Relaxed structures: YInO3

In YInO3, every In atom was replaced by Ga, Au or Tl. Each began in the structure of YInO3, and the atoms and the lattice relaxed within its symmetry.

YAuO3 (R32), unstable to distortion according to a learned potential, relaxed in PBEsol:
{"group": "R32", "cell": {"a": 5.445, "c": 16.038}, "sites": [["Au", "6c", 0, 0, 0.4018], ["O", "9d", 0, 0.3167, 0], ["O", "9e", 0, 0.7008, 0.5], ["Y", "6c", 0, 0, 0.1005]]}

YAuO3 (R32), held on the lattice of YInO3, relaxed in PBEsol:
{"group": "R32", "cell": {"a": 5.608, "c": 14.971}, "sites": [["Au", "6c", 0, 0, 0.3978], ["O", "9d", 0, 0.3105, 0], ["O", "9e", 0, 0.703, 0.5], ["Y", "6c", 0, 0, 0.1061]]}
